Relaxed structures: In4P2AsSb

In In4P2AsSb, one In atom in 16 (next to 3 P and 1 Sb) was replaced by Mg, Al or Ge. All runs used one cell of 32 atoms, in which the atoms and the lattice relaxed.

In4P2AsSb (R3m), relaxed in PBE (VASP):
{"group": "R3m", "cell": {"a": 4.371, "c": 42.974}, "sites": [["As", "3a", 0, 0, 0.9964], ["In", "3a", 0, 0, 0.0583], ["In", "3a", 0, 0, 0.3089], ["In", "3a", 0, 0, 0.5637], ["In", "3a", 0, 0, 0.8186], ["P", "3a", 0, 0, 0.2487], ["P", "3a", 0, 0, 0.5034], ["Sb", "3a", 0, 0, 0.7519]]}

Mg substituting for In (next to 3 P and 1 Sb) in In4P2AsSb (R3m), 1 in 16, spin-polarized, relaxed in PBE (VASP):
{"group": "R3m", "cell": {"a": 8.675, "c": 43.267}, "sites": [["As", "3a", 0, 0, 0.0036], ["As", "9b", 0.0004, 0.5002, 0.0039], ["In", "3a", 0, 0, 0.4367], ["In", "3a", 0, 0, 0.6916], ["In", "3a", 0, 0, 0.9422], ["In", "9b", 0.0006, 0.5003, 0.6922], ["In", "9b", 0.0023, 0.5011, 0.4373], ["In", "9b", 0.0061, 0.5031, 0.9429], ["In", "9b", 0.1696, 0.3392, 0.5129], ["Mg", "3a", 0, 0, 0.1788], ["P", "3a", 0, 0, 0.4967], ["P", "3a", 0, 0, 0.7509], ["P", "9b", 0.0007, 0.5003, 0.7517], ["P", "9b", 0.1685, 0.337, 0.8301], ["Sb", "3a", 0, 0, 0.2455], ["Sb", "9b", 0.0026, 0.5013, 0.2471]]}

Al substituting for In (next to 3 P and 1 Sb) in In4P2AsSb (R3m), 1 in 16, relaxed in PBE (VASP):
{"group": "R3m", "cell": {"a": 8.696, "c": 42.832}, "sites": [["Al", "3a", 0, 0, 0.1801], ["As", "3a", 0, 0, 0.0037], ["As", "9b", 0.0009, 0.5004, 0.0032], ["In", "3a", 0, 0, 0.4364], ["In", "3a", 0, 0, 0.6912], ["In", "3a", 0, 0, 0.9419], ["In", "9b", 0.0005, 0.5003, 0.1815], ["In", "9b", 0.0056, 0.5028, 0.9411], ["In", "9b", 0.1668, 0.3337, 0.0245], ["In", "9b", 0.1678, 0.3356, 0.7705], ["P", "3a", 0, 0, 0.4967], ["P", "3a", 0, 0, 0.7521], ["P", "9b", 0.1667, 0.3334, 0.0847], ["P", "9b", 0.1744, 0.3488, 0.8311], ["Sb", "3a", 0, 0, 0.244], ["Sb", "9b", 0.0004, 0.5002, 0.2481]]}

Ge substituting for In (next to 3 P and 1 Sb) in In4P2AsSb (R3m), 1 in 16, spin-polarized, relaxed in PBE (VASP):
{"group": "R3m", "cell": {"a": 8.74, "c": 42.746}, "sites": [["As", "3a", 0, 0, 0.996], ["As", "9b", 0.1671, 0.3342, 0.3302], ["Ge", "3a", 0, 0, 0.8192], ["In", "3a", 0, 0, 0.058], ["In", "3a", 0, 0, 0.309], ["In", "3a", 0, 0, 0.5637], ["In", "9b", 0.0008, 0.5004, 0.309], ["In", "9b", 0.0021, 0.501, 0.5633], ["In", "9b", 0.1669, 0.3339, 0.1516], ["In", "9b", 0.1676, 0.3352, 0.3926], ["P", "3a", 0, 0, 0.2479], ["P", "3a", 0, 0, 0.5032], ["P", "9b", 0.0002, 0.5001, 0.2486], ["P", "9b", 0.0105, 0.5052, 0.5024], ["Sb", "3a", 0, 0, 0.7549], ["Sb", "9b", 0.0013, 0.5006, 0.7517]]}
